Computed properties of Hf2Cu2SnSiAs2 (P-4m2)

Hf2Cu2SnSiAs2 was built from Hf2Cu2GeSiAs2 (P-4m2) by replacing Ge by Sn.

Our DFT code relaxed the cell in r2SCAN, with our DFT code's soft PAW datasets, plane waves to 500 eV, Gaussian smearing of 0.1 eV. A copy was also relaxed with the hybrid HSE06 (our DFT code) and PBEsol (our DFT code).

Computing times, on virtual CPUs of a shared AMD EPYC server
Method | k-points | One run
r2SCAN (our DFT code) | 11×11×4 | 2.2 min on 1 CPU
PBEsol (our DFT code) | 11×11×4 | 60 s on 1 CPU
mBEEF (VASP) | 11×11×4 | not given
r2SCAN+SOC (our DFT code) | 11×11×4 | 2.1 min on 2 CPUs
HISS (our DFT code) | 9×9×3 | 64 s on 6 CPUs
HSE06 (our DFT code) | 9×9×3 | 75 s on 6 CPUs
One run is the wall time to compute the 8-atom cell from scratch, at fixed geometry with those k-points, plus any analysis of its bands, orbitals and charges, which differs between methods.

HSE06 tends to make a metal's bands too wide and its moments too large, so a GGA is often nearer to measurement. The density of states is a broadened average over interpolated bands, and can be 20% or more from the value at the Fermi level itself.

The crystal is tetragonal (P-4m2). Its primitive cell in JSON:
{"lattice_angstrom": [[3.7513, 0.0, 0.0], [0.0, 3.7513, 0.0], [0.0, 0.0, 9.6481]], "species": ["Si", "Cu", "Cu", "Sn", "As", "As", "Hf", "Hf"], "fractional": [[0.0, 0.0, 0.5], [0.0, 0.0, 0.0], [0.5, 0.5, 0.0], [0.5, 0.5, 0.5], [0.0, 0.5, 0.826], [0.5, 0.0, 0.174], [0.0, 0.5, 0.2675], [0.5, 0.0, 0.7325]]}

Formation energy (eV/atom): r2SCAN gives −0.463, HSE06 gives −0.521, PBEsol gives −0.480
Volume per atom (Å³): r2SCAN gives 16.97, HSE06 gives 17.04, PBEsol gives 16.55
Bulk modulus (GPa): r2SCAN gives 126, PBEsol gives 131
Density of states at E_F (states/eV per atom): r2SCAN gives 0.15, HSE06 gives 0.11, PBEsol gives 0.15
Shear modulus (GPa): r2SCAN gives 70, PBEsol gives 73
Debye temperature from elasticity (K): r2SCAN gives 348, PBEsol gives 355

It has no band gap in r2SCAN. It has none in HISS or HSE06 either.

At 0 K, PBEsol finds no imaginary vibration at the zone centre.